Orthorhombic TaNbB4 from first principles

TaNbB4 was derived from TaB2 (P6/mmm) by replacing 50% of the Ta by Nb in an ordered pattern.

PBE: plane-wave DFT (VASP), gave the structure
SevenNet-l3i5: machine-learned potential, relaxed for itself

Computing times, on virtual CPUs of a shared server
Method | k-points | One run
PBE (VASP) | 14×14×14 | 3.7 min on 2 CPUs
LAK (VASP) | 14×14×14 | 5.4 min on 4 CPUs
SevenNet-l3i5 | n/a | under 1 s on 1 CPU
One run is the wall time to compute the 6-atom cell from scratch, at fixed geometry with those k-points, plus any analysis of its bands, orbitals and charges, which differs between methods.

The plasma energy is the unscreened one, from the bands' slopes on the Fermi surface, which was sampled on a fine grid of its own, and not on the k-mesh. It is not the plasmon's energy, which is shifted by transitions between bands. Among metals that have been measured, Drude fits to optical data mostly come within 10% of such values for simple and noble metals. They are up to about 40% lower for transition metals and their compounds, and lower still for strongly correlated ones. The mean over directions is a root mean square. Spin-orbit coupling can matter with Ta: in tests on metals with 5d elements, it lowered the plasma energy by 5% typically and 17% at most. The product ρλ of resistivity and mean free path follows from the Fermi surface alone, which was sampled on a fine grid of its own, and not on the k-mesh. It assumes one mean free path λ for all electrons, and gives neither ρ nor λ by itself. The smaller it is, the less resistivity a thin film's or wire's surfaces add. As a guide to real films it is rough: among metals that have been measured, fits to resistivity against thickness match it for some, and are larger for most, at times tenfold. The mean over directions is a harmonic one. Spin-orbit coupling can matter with Ta: in tests on W and Pt, it raised ρλ by 10 to 25%.

The crystal is orthorhombic (Immm). Its primitive cell in JSON:
{"lattice_angstrom": [[3.1057, 0.0, 0.0], [-1.5529, 2.6867, 3.3262], [-1.5529, -2.6867, 3.3262]], "species": ["B", "B", "B", "B", "Nb", "Ta"], "fractional": [[0.7502, 0.4167, 0.0836], [0.2498, 0.9164, 0.5833], [0.2498, 0.5833, 0.9164], [0.7502, 0.0836, 0.4167], [0.0, 0.0, 0.0], [0.5, 0.5, 0.5]]}

Property | PBE | SevenNet-l3i5
Formation energy (eV/atom) | −0.694 | −0.682
Volume per atom (Å³) | 9.25 | 9.32
Drude plasma energy (mean over directions), in eV | 8.13 | n/a
Resistivity times mean free path, ρλ (mean over directions), in 10⁻¹⁶ Ω m² | 6.53 | n/a

It has no band gap in PBE, and the states at the Fermi level are mainly Nb d and Ta d.

At 0 K, SevenNet-l3i5 finds no imaginary vibration in a supercell of 48 atoms. Its PBE energy of mixing from TaB2 and NbB2 in the P6/mmm structure is −5 meV/atom.